Relaxed structures: VRu

The outermost plane of Ru on both faces of a (110) film of VRu was replaced by Mn, Fe or Cu. The film has 8 atoms in its cell. They relaxed, at the in-plane lattice that an earlier step gave it.

A (110) film of VRu, about 8 Å thick, relaxed in PBEsol:
8
Lattice="2.9705 0 0 0 4.2009 0 0 0 19.3014" pbc="T T F"
V 0 2.1 6.438
Ru 1.485 0 6.633
V 0 0 8.56
Ru 1.485 2.1 8.588
Ru 1.485 0 10.714
V 0 2.1 10.741
Ru 1.485 2.1 12.668
V 0 0 12.863

A (110) film of VRu, about 8 Å thick, with Mn for the outermost Ru, spin-polarized, relaxed in PBEsol (doubtful):
8
Lattice="2.9705 0 0 0 4.2009 0 0 0 19.4224" pbc="T T F"
V 0 2.1 6.602
Mn 1.485 0 6.829
V 0 0 8.557
Ru 1.485 2.1 8.679
Ru 1.485 0 10.743
V 0 2.1 10.866
Mn 1.485 2.1 12.593
V 0 0 12.82

A (110) film of VRu, about 8 Å thick, with Fe for the outermost Ru, spin-polarized, relaxed in PBEsol (doubtful):
8
Lattice="2.9705 0 0 0 4.2009 0 0 0 19.4224" pbc="T T F"
V 0 2.1 6.586
Fe 1.485 0 6.852
V 0 0 8.57
Ru 1.485 2.1 8.673
Ru 1.485 0 10.749
V 0 2.1 10.852
Fe 1.485 2.1 12.57
V 0 0 12.836

A (110) film of VRu, about 8 Å thick, with Cu for the outermost Ru, spin-polarized, relaxed in PBEsol:
8
Lattice="2.9705 0 0 0 4.2009 0 0 0 19.4224" pbc="T T F"
Cu 1.485 0 6.514
V 0 2.1 6.659
V 0 0 8.552
Ru 1.485 2.1 8.729
Ru 1.485 0 10.694
V 0 2.1 10.87
V 0 0 12.763
Cu 1.485 2.1 12.909
